Crystal record: YRh3Ga2 (P6/mmm)

This crystal was built from LaRh3Ga2 (P6/mmm) by replacing La by Y.

How was it computed?
r2SCAN: meta-GGA DFT (our DFT code), gave the structure
HSE06: hybrid DFT (our DFT code), relaxed for itself

Computing times, on virtual CPUs of a shared Intel Xeon server
Method | k-points | One run
r2SCAN (our DFT code) | 8×8×10 | 60 s on 1 CPU
mBEEF (VASP) | 8×8×10 | not given
r2SCAN+SOC (our DFT code) | 8×8×10 | 2.3 min on 1 CPU
HSE06 (our DFT code) | 7×7×8 | 86 s on 6 CPUs
HISS+SOC (our DFT code) | 7×7×8 | 4.1 min on 16 CPUs
PBEsol+DMFT (w2dynamics) | 14×10×10 | not given
One run is the wall time to compute the 6-atom cell from scratch, at fixed geometry with those k-points, plus any analysis of its bands, orbitals and charges, which differs between methods. DMFT's k-points and times are for primitive cells, which can have fewer atoms, and one run covers its bands and all the iterations of its loop.

The plasma energy is the unscreened one, from the bands' slopes on the Fermi surface, which was sampled on a fine grid of its own, and not on the k-mesh. It is not the plasmon's energy, which is shifted by transitions between bands. Among metals that have been measured, Drude fits to optical data mostly come within 10% of such values for simple and noble metals. They are up to about 40% lower for transition metals and their compounds, and lower still for strongly correlated ones. The mean over directions is a root mean square, and can be far from the value in any one direction: here the values in the basal plane and along c differ by a factor of up to 2.6. The product ρλ of resistivity and mean free path follows from the Fermi surface alone, which was sampled on a fine grid of its own, and not on the k-mesh. It assumes one mean free path λ for all electrons, and gives neither ρ nor λ by itself. The smaller it is, the less resistivity a thin film's or wire's surfaces add. As a guide to real films it is rough: among metals that have been measured, fits to resistivity against thickness match it for some, and are larger for most, at times tenfold. The mean over directions is a harmonic one, and can be far from the value in any one direction: here the values in the basal plane and along c differ by a factor of up to 4.2. HSE06 tends to make a metal's bands too wide and its moments too large, so a GGA is often nearer to measurement.

Where are the atoms?
The crystal is hexagonal (P6/mmm). Its primitive cell in POSCAR format:
YRh3Ga2
1.0
5.5593 0 0
-2.7797 4.8145 0
0 0 3.7748
Ga Rh Y
2 3 1
Direct
0.3333 0.6667 0
0.6667 0.3333 0
0.5 0 0.5
0.5 0.5 0.5
0 0.5 0.5
0 0 0

What does the calculation predict?
Formation energy (eV/atom): r2SCAN gives −0.835, HSE06 gives −0.974
Volume per atom (Å³): r2SCAN gives 16.84, HSE06 gives 16.81
Drude plasma energy (mean over directions), in eV: r2SCAN gives 4.97
Resistivity times mean free path, ρλ (mean over directions), in 10⁻¹⁶ Ω m²: r2SCAN gives 13.0

It has no band gap in r2SCAN. It has none in HSE06 or HISS+SOC either. Dynamical mean-field theory (PBEsol+DMFT in w2dynamics; U = 4.5 eV and J = 0.67 eV on Rh d) describes the paramagnet at 600 K. Such results depend on U and J. The paramagnet is a Fermi liquid. It has a mass enhancement of 1.1 and no large unscreened d moment.

What is known of its stability?
At 0 K, HSE06 finds it unstable, with imaginary vibration at the zone centre (down to 28i cm⁻¹).